Relaxed structures: InGaBP3

In InGaBP3, every P atom was replaced by N, As or Sb. Each began in the structure of InGaBP3, and the atoms and the lattice relaxed within its symmetry.

InGaBN3 (P3m1), unstable to distortion according to a learned potential, relaxed in PBEsol (VASP):
{"group": "P3m1", "cell": {"a": 3.1, "c": 7.769}, "sites": [["B", "1a", 0, 0, 0.0256], ["Ga", "1c", "2/3", "1/3", 0.311], ["In", "1b", "1/3", "2/3", 0.685], ["N", "1a", 0, 0, 0.2167], ["N", "1b", "1/3", "2/3", 0.9602], ["N", "1c", "2/3", "1/3", 0.5515]]}

InGaBAs3 (P3m1), relaxed in PBEsol (VASP):
{"group": "P3m1", "cell": {"a": 3.89, "c": 9.763}, "sites": [["As", "1a", 0, 0, 0.2251], ["As", "1b", "1/3", "2/3", 0.9507], ["As", "1c", "2/3", "1/3", 0.5626], ["B", "1a", 0, 0, 0.0138], ["Ga", "1c", "2/3", "1/3", 0.3156], ["In", "1b", "1/3", "2/3", 0.6822]]}

InGaBSb3 (P3m1), relaxed in PBEsol (VASP):
{"group": "P3m1", "cell": {"a": 4.186, "c": 10.571}, "sites": [["B", "1a", 0, 0, 0.0105], ["Ga", "1c", "2/3", "1/3", 0.3168], ["In", "1b", "1/3", "2/3", 0.6836], ["Sb", "1a", 0, 0, 0.2261], ["Sb", "1b", "1/3", "2/3", 0.9487], ["Sb", "1c", "2/3", "1/3", 0.5643]]}

InGaBAs3 (P3m1), held on the lattice of InGaBP3, relaxed in PBEsol (VASP):
{"group": "P3m1", "cell": {"a": 3.726, "c": 9.367}, "sites": [["As", "1a", 0, 0, 0.224], ["As", "1b", "1/3", "2/3", 0.9532], ["As", "1c", "2/3", "1/3", 0.5608], ["B", "1a", 0, 0, 0.0098], ["Ga", "1c", "2/3", "1/3", 0.3153], ["In", "1b", "1/3", "2/3", 0.687]]}
